Relaxed structures: CdZnSe2

In CdZnSe2, every Se atom was replaced by S or Te. Each began in the structure of CdZnSe2, and the atoms and the lattice relaxed within its symmetry.

CdZnSe2 (P4/mmm), unstable to distortion according to a learned potential, relaxed in PBEsol (VASP):
{"group": "P4/mmm", "cell": {"a": 3.874, "c": 5.476}, "sites": [["Cd", "1d", 0.5, 0.5, 0.5], ["Se", "1b", 0, 0, 0.5], ["Se", "1c", 0.5, 0.5, 0], ["Zn", "1a", 0, 0, 0]]}

CdZnSe2 (P4/mmm), unstable to distortion according to a learned potential, relaxed in LDA (GPAW):
{"group": "P4/mmm", "cell": {"a": 3.823, "c": 5.401}, "sites": [["Cd", "1d", 0.5, 0.5, 0.5], ["Se", "1b", 0, 0, 0.5], ["Se", "1c", 0.5, 0.5, 0], ["Zn", "1a", 0, 0, 0]]}

CdZnSe2 (P4/mmm), unstable to distortion according to a learned potential, relaxed in N12 (VASP):
{"group": "P4/mmm", "cell": {"a": 3.882, "c": 5.498}, "sites": [["Cd", "1d", 0.5, 0.5, 0.5], ["Se", "1b", 0, 0, 0.5], ["Se", "1c", 0.5, 0.5, 0], ["Zn", "1a", 0, 0, 0]]}

CdZnS2 (P4/mmm), unstable to distortion according to a learned potential, relaxed in PBEsol (VASP):
{"group": "P4/mmm", "cell": {"a": 3.705, "c": 5.24}, "sites": [["Cd", "1d", 0.5, 0.5, 0.5], ["S", "1b", 0, 0, 0.5], ["S", "1c", 0.5, 0.5, 0], ["Zn", "1a", 0, 0, 0]]}

CdZnS2 (P4/mmm), unstable to distortion according to a learned potential, relaxed in LDA (GPAW):
{"group": "P4/mmm", "cell": {"a": 3.657, "c": 5.173}, "sites": [["Cd", "1d", 0.5, 0.5, 0.5], ["S", "1b", 0, 0, 0.5], ["S", "1c", 0.5, 0.5, 0], ["Zn", "1a", 0, 0, 0]]}

CdZnS2 (P4/mmm), unstable to distortion according to a learned potential, relaxed in N12 (VASP):
{"group": "P4/mmm", "cell": {"a": 3.703, "c": 5.233}, "sites": [["Cd", "1d", 0.5, 0.5, 0.5], ["S", "1b", 0, 0, 0.5], ["S", "1c", 0.5, 0.5, 0], ["Zn", "1a", 0, 0, 0]]}

CdZnTe2 (P4/mmm), unstable to distortion according to a learned potential, relaxed in PBEsol (VASP):
{"group": "P4/mmm", "cell": {"a": 4.138, "c": 5.851}, "sites": [["Cd", "1d", 0.5, 0.5, 0.5], ["Te", "1b", 0, 0, 0.5], ["Te", "1c", 0.5, 0.5, 0], ["Zn", "1a", 0, 0, 0]]}

CdZnTe2 (P4/mmm), unstable to distortion according to a learned potential, relaxed in LDA (GPAW):
{"group": "P4/mmm", "cell": {"a": 4.08, "c": 5.766}, "sites": [["Cd", "1d", 0.5, 0.5, 0.5], ["Te", "1b", 0, 0, 0.5], ["Te", "1c", 0.5, 0.5, 0], ["Zn", "1a", 0, 0, 0]]}

CdZnTe2 (P4/mmm), unstable to distortion according to a learned potential, relaxed in N12 (VASP):
{"group": "P4/mmm", "cell": {"a": 4.15, "c": 5.871}, "sites": [["Cd", "1d", 0.5, 0.5, 0.5], ["Te", "1b", 0, 0, 0.5], ["Te", "1c", 0.5, 0.5, 0], ["Zn", "1a", 0, 0, 0]]}

CdZnS2 (P4/mmm), held on the lattice of CdZnSe2, relaxed in PBEsol (VASP):
{"group": "P4/mmm", "cell": {"a": 3.874, "c": 5.475}, "sites": [["Cd", "1d", 0.5, 0.5, 0.5], ["S", "1b", 0, 0, 0.5], ["S", "1c", 0.5, 0.5, 0], ["Zn", "1a", 0, 0, 0]]}

CdZnS2 (P4/mmm), held on the lattice of CdZnSe2, relaxed in LDA (GPAW):
{"group": "P4/mmm", "cell": {"a": 3.823, "c": 5.401}, "sites": [["Cd", "1d", 0.5, 0.5, 0.5], ["S", "1b", 0, 0, 0.5], ["S", "1c", 0.5, 0.5, 0], ["Zn", "1a", 0, 0, 0]]}

CdZnS2 (P4/mmm), held on the lattice of CdZnSe2, relaxed in N12 (VASP):
{"group": "P4/mmm", "cell": {"a": 3.882, "c": 5.497}, "sites": [["Cd", "1d", 0.5, 0.5, 0.5], ["S", "1b", 0, 0, 0.5], ["S", "1c", 0.5, 0.5, 0], ["Zn", "1a", 0, 0, 0]]}

CdZnS2 (P4/mmm), held on the lattice of CdZnSe2, relaxed in r2SCAN (GPAW):
{"group": "P4/mmm", "cell": {"a": 3.903, "c": 5.525}, "sites": [["Cd", "1d", 0.5, 0.5, 0.5], ["S", "1b", 0, 0, 0.5], ["S", "1c", 0.5, 0.5, 0], ["Zn", "1a", 0, 0, 0]]}
